Relaxed structures: Ta2Nb5Rh

One point defect at a time was put into Ta2Nb5Rh: Rh-on-Nb antisite (next to 2 Nb, 2 Rh and 4 Ta); Rh vacancy; Ta vacancy. The perfect cell has 32 atoms. Its lattice was held, and the atoms relaxed.

Ta2Nb5Rh (I4/mmm), relaxed in r2SCAN:
{"group": "I4/mmm", "cell": {"a": 4.601, "c": 13.13}, "sites": [["Nb", "2a", 0, 0, 0], ["Nb", "8g", 0, 0.5, 0.1234], ["Rh", "2b", 0, 0, 0.5], ["Ta", "4e", 0, 0, 0.2464]]}

Ta2Nb5Rh (I4/mmm), relaxed in PBEsol:
{"group": "I4/mmm", "cell": {"a": 4.568, "c": 13.009}, "sites": [["Nb", "2a", 0, 0, 0], ["Nb", "8g", 0, 0.5, 0.1236], ["Rh", "2b", 0, 0, 0.5], ["Ta", "4e", 0, 0, 0.2468]]}

A neutral Rh-on-Nb antisite (next to 2 Nb, 2 Rh and 4 Ta) in Ta2Nb5Rh (I4/mmm), 32-atom cell, relaxed in r2SCAN:
32
Lattice="-4.601 4.601 0 -4.601 -4.601 0 0 -4.601 13.1302" pbc="T T T"
Nb -4.601 -2.301 1.617
Nb -6.902 0 1.621
Nb -2.301 0 1.618
Nb -4.601 2.301 1.617
Ta -4.603 -4.601 3.24
Ta -4.599 0 3.24
Ta -6.902 -2.305 3.346
Ta -2.301 -2.296 3.346
Nb -6.902 0 4.936
Nb -4.601 -2.301 4.955
Nb -2.301 0 4.995
Nb -4.601 2.301 4.955
Rh -4.525 -4.601 6.52
Rh -4.677 0 6.52
Nb -6.902 -2.371 6.611
Nb -2.301 -2.23 6.611
Nb -4.601 -6.902 8.161
Nb -2.301 -4.601 8.187
Nb -4.601 -2.301 8.161
Rh -6.902 -4.601 8.311
Ta -6.902 -2.272 9.801
Ta -2.301 -2.329 9.801
Ta -4.626 -4.601 9.852
Ta -4.576 0 9.852
Nb -4.601 -6.902 11.484
Nb -6.902 -4.601 11.509
Nb -2.301 -4.601 11.523
Nb -4.601 -2.301 11.484
Rh -2.301 -6.896 13.123
Nb -9.19 -4.601 13.111
Nb -4.613 -4.601 13.111
Rh -2.301 -2.306 13.123

A neutral Rh-on-Nb antisite (next to 2 Nb, 2 Rh and 4 Ta) in Ta2Nb5Rh (I4/mmm), 32-atom cell, relaxed in PBEsol:
32
Lattice="-4.5684 4.5684 0 -4.5684 -4.5684 0 0 -4.5684 13.0093" pbc="T T T"
Nb -4.568 -2.284 1.604
Nb -6.853 0 1.607
Nb -2.284 0 1.61
Nb -4.568 2.284 1.604
Ta -4.572 -4.568 3.217
Ta -4.565 0 3.217
Ta -6.853 -2.286 3.31
Ta -2.284 -2.282 3.31
Nb -4.568 -2.284 4.907
Nb -6.853 0 4.885
Nb -2.284 0 4.948
Nb -4.568 2.284 4.907
Rh -4.503 -4.568 6.464
Nb -6.853 -2.343 6.546
Nb -2.284 -2.225 6.546
Rh -4.634 0 6.464
Nb -4.568 -6.853 8.089
Nb -2.284 -4.568 8.116
Nb -4.568 -2.284 8.089
Rh -6.853 -4.568 8.224
Ta -6.853 -2.257 9.715
Ta -2.284 -2.311 9.715
Ta -4.59 -4.568 9.759
Ta -4.547 0 9.759
Nb -4.568 -6.853 11.378
Nb -6.853 -4.568 11.397
Nb -2.284 -4.568 11.417
Nb -4.568 -2.284 11.378
Rh -2.284 -6.849 13.003
Nb -9.127 -4.568 12.991
Nb -4.578 -4.568 12.991
Rh -2.284 -2.288 13.003

A neutral Rh vacancy in Ta2Nb5Rh (I4/mmm), 32-atom cell, relaxed in r2SCAN:
{"group": "I4/mmm", "cell": {"a": 6.507, "c": 26.26}, "sites": [["Nb", "4c", 0, 0.5, 0], ["Nb", "4e", 0, 0, 0.2501], ["Nb", "16m", 0.2473, 0.2473, 0.061], ["Nb", "16m", 0.249, 0.249, 0.3117], ["Rh", "2b", 0, 0, 0.5], ["Rh", "4d", 0, 0.5, 0.25], ["Ta", "4e", 0, 0, 0.1284], ["Ta", "4e", 0, 0, 0.3739], ["Ta", "8g", 0, 0.5, 0.1226]]}

A neutral Rh vacancy in Ta2Nb5Rh (I4/mmm), 32-atom cell, relaxed in PBEsol:
{"group": "I4/mmm", "cell": {"a": 6.461, "c": 26.019}, "sites": [["Nb", "4c", 0, 0.5, 0], ["Nb", "4e", 0, 0, 0.25], ["Nb", "16m", 0.2475, 0.2475, 0.0611], ["Nb", "16m", 0.2491, 0.2491, 0.3118], ["Rh", "2b", 0, 0, 0.5], ["Rh", "4d", 0, 0.5, 0.25], ["Ta", "4e", 0, 0, 0.1279], ["Ta", "4e", 0, 0, 0.3744], ["Ta", "8g", 0, 0.5, 0.1228]]}

A neutral Ta vacancy in Ta2Nb5Rh (I4/mmm), 32-atom cell, relaxed in r2SCAN:
{"group": "I4mm", "cell": {"a": 6.507, "c": 26.26}, "sites": [["Nb", "2a", 0, 0, 0.2511], ["Nb", "2a", 0, 0, 0.7509], ["Nb", "4b", 0, 0.5, 0.4988], ["Nb", "8c", 0.2442, 0.2442, 0.9363], ["Nb", "8c", 0.2456, 0.2456, 0.8133], ["Nb", "8c", 0.2496, 0.2496, 0.5612], ["Nb", "8c", 0.2498, 0.2498, 0.1894], ["Rh", "2a", 0, 0, 0.0005], ["Rh", "2a", 0, 0, 0.4987], ["Rh", "4b", 0, 0.5, 0.2506], ["Ta", "2a", 0, 0, 0.1269], ["Ta", "2a", 0, 0, 0.3735], ["Ta", "2a", 0, 0, 0.6269], ["Ta", "4b", 0, 0.5, 0.1229], ["Ta", "4b", 0, 0.5, 0.3763]]}

A neutral Ta vacancy in Ta2Nb5Rh (I4/mmm), 32-atom cell, relaxed in PBEsol:
{"group": "I4mm", "cell": {"a": 6.461, "c": 26.019}, "sites": [["Nb", "2a", 0, 0, 0.2513], ["Nb", "2a", 0, 0, 0.751], ["Nb", "4b", 0, 0.5, 0.4989], ["Nb", "8c", 0.2443, 0.2443, 0.9364], ["Nb", "8c", 0.246, 0.246, 0.8134], ["Nb", "8c", 0.2496, 0.2496, 0.5614], ["Nb", "8c", 0.2498, 0.2498, 0.1892], ["Rh", "2a", 0, 0, 0.0005], ["Rh", "2a", 0, 0, 0.4982], ["Rh", "4b", 0, 0.5, 0.2506], ["Ta", "2a", 0, 0, 0.1266], ["Ta", "2a", 0, 0, 0.3737], ["Ta", "2a", 0, 0, 0.6268], ["Ta", "4b", 0, 0.5, 0.1232], ["Ta", "4b", 0, 0.5, 0.3761]]}
